Computed properties of YRhCoP2 (I-4m2)

This crystal was built from CaRhCoP2 (I-4m2) by replacing Ca by Y.

How was it computed?
r2SCAN: meta-GGA DFT (our DFT code), gave the structure
HSE06: hybrid DFT (our DFT code), relaxed for itself
PBEsol: plane-wave DFT (our DFT code), relaxed for itself

Computing times, on virtual CPUs of a shared AMD EPYC server
Method | k-points | One run
r2SCAN (our DFT code) | 11×11×11 | 2.1 min on 1 CPU
PBEsol (our DFT code) | 11×11×11 | 74 s on 1 CPU
r2SCAN (our DFT code, second run) | 11×11×11 | 1.7 min on 1 CPU
MS-PBEl (VASP) | 11×11×11 | not given
HSE06 (our DFT code) | 9×9×9 | 68 s on 8 CPUs
PBEsol+DMFT (w2dynamics) | 12×12×12 | not given
One run is the wall time to compute the 5-atom cell from scratch, at fixed geometry with those k-points, plus any analysis of its bands, orbitals and charges, which differs between methods. DMFT's k-points and times are for primitive cells, which can have fewer atoms, and one run covers its bands and all the iterations of its loop.

r2SCAN tends to overstate a metal's moments. The formation energy's elemental references include orthorhombic P. HSE06 tends to make a metal's bands too wide and its moments too large, so a GGA is often nearer to measurement. Bulk YRhCoP2 was computed with parallel spins. At its relaxed geometry under PBEsol, the lower of two antiparallel starts ends about 15 meV per magnetic atom lower, so the moment, gap and stability given are not the ground state's. That test may not hold for r2SCAN, which finds much larger moments.

Where are the atoms?
The crystal is tetragonal (I-4m2). Its primitive cell in JSON:
{"lattice_angstrom": [[-2.7897, 0.0, -2.7897], [2.7897, 0.0, -2.7897], [-2.7897, -4.7614, 0.0]], "species": ["P", "P", "Y", "Co", "Rh"], "fractional": [[0.3785, 0.6215, 0.2429], [0.6215, 0.3785, 0.7571], [0.0, 0.0, 0.0], [0.25, 0.25, 0.5], [0.75, 0.75, 0.5]]}

What does the calculation predict?
Property | Method and value
Formation energy (eV/atom) | r2SCAN gives −1.097, HSE06 gives −1.202, PBEsol gives −1.124
Spin moment per atom (μB) | r2SCAN gives 0.28, HSE06 gives 0.34, PBEsol gives 0.12
Volume per atom (Å³) | r2SCAN gives 14.82, HSE06 gives 14.88, PBEsol gives 14.29
Bulk modulus (GPa) | HSE06 gives 155, PBEsol gives 164

It has no band gap in r2SCAN. It has none in HSE06 either. Dynamical mean-field theory (PBEsol+DMFT in w2dynamics; U = 7.3 eV and J = 0.88 eV on Co d; U = 4.5 eV and J = 0.67 eV on Rh d; a static U of 2 eV on P p) describes the paramagnet at 600 K. Such results depend on U and J, and some true Mott insulators stay metals. The paramagnet is a metal whose quasiparticles are damped, so its mass enhancement is rough. It has a mass enhancement of 1.7 and no large unscreened d moment.

What is known of its stability?
At 0 K, r2SCAN finds no imaginary vibration at the zone centre.